Relaxed structures: LaY2Lu3O9

One point defect at a time was put into LaY2Lu3O9: Lu-on-Y antisite (site 1 of 2); La interstitial. The perfect cell has 30 atoms. Its lattice was held, and the atoms relaxed.

LaY2Lu3O9 (Cm), relaxed in r2SCAN:
{"group": "Cm", "cell": {"a": 14.063, "b": 3.472, "c": 8.626, "beta": 100.59}, "sites": [["La", "2a", 0.1893, 0.5, 0.1353], ["Lu", "2a", 0.0257, 0, 0.8187], ["Lu", "2a", 0.3082, 0, 0.855], ["Lu", "2a", 0.3676, 0, 0.5169], ["O", "2a", 0.0294, 0.5, 0.665], ["O", "2a", 0.1223, 0, 0.2927], ["O", "2a", 0.1729, 0, 0.9447], ["O", "2a", 0.2144, 0, 0.6173], ["O", "2a", 0.3048, 0.5, 0.3799], ["O", "2a", 0.3281, 0.5, 0.0176], ["O", "2a", 0.3724, 0.5, 0.7167], ["O", "2a", 0.47, 0, 0.35], ["O", "2a", 0.4988, 0, 0.9998], ["Y", "2a", 0.1342, 0.5, 0.496], ["Y", "2a", 0.4619, 0.5, 0.1941]]}

A neutral Lu-on-Y antisite (site 1 of 2) in LaY2Lu3O9 (Cm), 30-atom cell, relaxed in r2SCAN:
30
Lattice="0 -6.9443 0 -7.0315 -1.7361 0.0223 1.5584 -3.4722 -8.4844" pbc="T T T"
O -5.443 -10.434 -8.449
O -0.958 -10.412 -8.03
O -0.944 -6.944 -7.995
Lu -2.989 -10.425 -7.236
Lu -2.979 -6.934 -7.227
Lu 0.955 -6.949 -6.983
Lu 0.895 -3.467 -6.929
O -4.092 -8.683 -6.052
O -4.135 -5.203 -6.044
O 0.613 -8.665 -5.651
O 0.632 -5.222 -5.637
O -2.049 -6.88 -5.193
O -2.007 -3.537 -5.226
Lu -4.354 -6.947 -4.361
Lu -4.393 -3.47 -4.367
Y -1.146 -8.68 -4.209
Lu -1.02 -5.214 -4.221
O -3.608 -8.696 -3.251
O -3.926 -5.197 -3.097
O -6.074 -7.01 -2.969
O -6.111 -3.412 -2.965
O -1.311 -6.901 -2.48
O -1.226 -3.518 -2.514
Y -6.104 -5.211 -1.717
Y -6.253 -8.68 -1.57
La -2.457 -5.195 -1.158
La -2.438 -1.745 -1.144
O -4.597 -5.198 -0.116
O -4.576 -1.743 -0.139
O -7.03 -3.452 0.019

A neutral Lu-on-Y antisite (site 1 of 2) in LaY2Lu3O9 (Cm), 30-atom cell, relaxed in PBEsol:
30
Lattice="0 -6.9113 0 -6.9764 -1.7278 0.0222 1.5463 -3.4557 -8.4368" pbc="T T T"
O -5.4 -10.387 -8.404
O -0.951 -10.362 -7.995
O -0.937 -6.912 -7.957
Lu -2.967 -10.376 -7.199
Lu -2.958 -6.9 -7.189
Lu 0.953 -6.917 -6.948
Lu 0.888 -3.45 -6.889
O -4.049 -8.643 -6.014
O -4.092 -5.177 -6.004
O 0.612 -8.622 -5.617
O 0.636 -5.199 -5.603
O -2.031 -6.849 -5.161
O -1.984 -3.519 -5.198
Lu -4.319 -6.914 -4.336
Lu -4.361 -3.453 -4.343
Y -1.139 -8.639 -4.182
Lu -1.011 -5.19 -4.194
O -3.579 -8.656 -3.227
O -3.91 -5.171 -3.065
O -6.034 -6.979 -2.952
O -6.077 -3.393 -2.952
O -1.312 -6.869 -2.461
O -1.224 -3.501 -2.497
Y -6.052 -5.185 -1.715
Y -6.205 -8.639 -1.561
La -2.435 -5.169 -1.151
La -2.414 -1.737 -1.14
O -4.562 -5.173 -0.117
O -4.538 -1.736 -0.14
O 0.002 -1.707 -0.006

A neutral La interstitial in LaY2Lu3O9 (Cm), 30-atom cell, relaxed in r2SCAN:
31
Lattice="0 -6.9443 0 -7.0315 -1.7361 0.0223 1.5584 -3.4722 -8.4844" pbc="T T T"
O -5.422 -10.483 -8.322
O -5.359 -6.922 -8.314
O -0.921 -10.42 -8.232
O -1.022 -6.966 -7.614
Lu -3.088 -6.951 -7.345
Lu -3.013 -10.449 -7.187
Lu 0.977 -6.986 -6.93
Lu 0.626 -3.425 -6.735
O -4.056 -8.765 -6.074
O -4.239 -5.118 -6.09
O 0.667 -5.275 -5.609
O -1.6 -3.493 -5.569
O 0.604 -8.586 -5.52
O -2.225 -6.893 -5.243
Lu -4.358 -6.899 -4.689
Lu -4.521 -3.449 -4.277
Y -1.263 -8.657 -4.231
Y -1.149 -5.227 -4.217
O -3.516 -8.713 -3.393
O -3.59 -5.161 -3.366
O -6.084 -7.004 -2.871
O -1.234 -3.473 -2.793
O -6.081 -3.403 -2.811
O -1.442 -6.941 -2.458
La -3.966 -6.973 -1.864
Y -6.403 -5.141 -1.526
Y -6.487 -8.741 -1.398
La -2.174 -4.912 -0.987
La -2.152 -2.038 -0.946
O -4.56 -5.229 -0.204
O -4.55 -1.749 -0.21

A neutral La interstitial in LaY2Lu3O9 (Cm), 30-atom cell, relaxed in PBEsol:
31
Lattice="0 -6.9113 0 -6.9764 -1.7278 0.0222 1.5463 -3.4557 -8.4368" pbc="T T T"
O -5.391 -10.419 -8.284
O -5.323 -6.901 -8.275
O -0.92 -10.371 -8.197
O -1.011 -6.923 -7.578
Lu -3.071 -6.916 -7.308
Lu -2.986 -10.399 -7.147
Lu 0.978 -6.951 -6.89
Lu 0.611 -3.41 -6.691
O -4.196 -5.092 -6.061
O -4.007 -8.731 -6.032
O 0.664 -5.253 -5.573
O 0.605 -8.543 -5.487
O -1.559 -3.476 -5.542
O -2.192 -6.863 -5.212
Lu -4.315 -6.868 -4.663
Lu -4.483 -3.433 -4.251
Y -1.24 -8.616 -4.197
Y -1.134 -5.202 -4.185
O -3.479 -8.674 -3.359
O -3.554 -5.137 -3.337
O -6.042 -6.975 -2.86
O -1.241 -3.462 -2.765
O -6.054 -3.385 -2.805
O -1.449 -6.904 -2.432
La -3.943 -6.939 -1.86
Y -6.359 -5.117 -1.514
Y -6.449 -8.698 -1.387
La -2.168 -4.891 -0.978
La -2.145 -2.024 -0.948
O -4.516 -5.203 -0.213
O -4.513 -1.741 -0.224
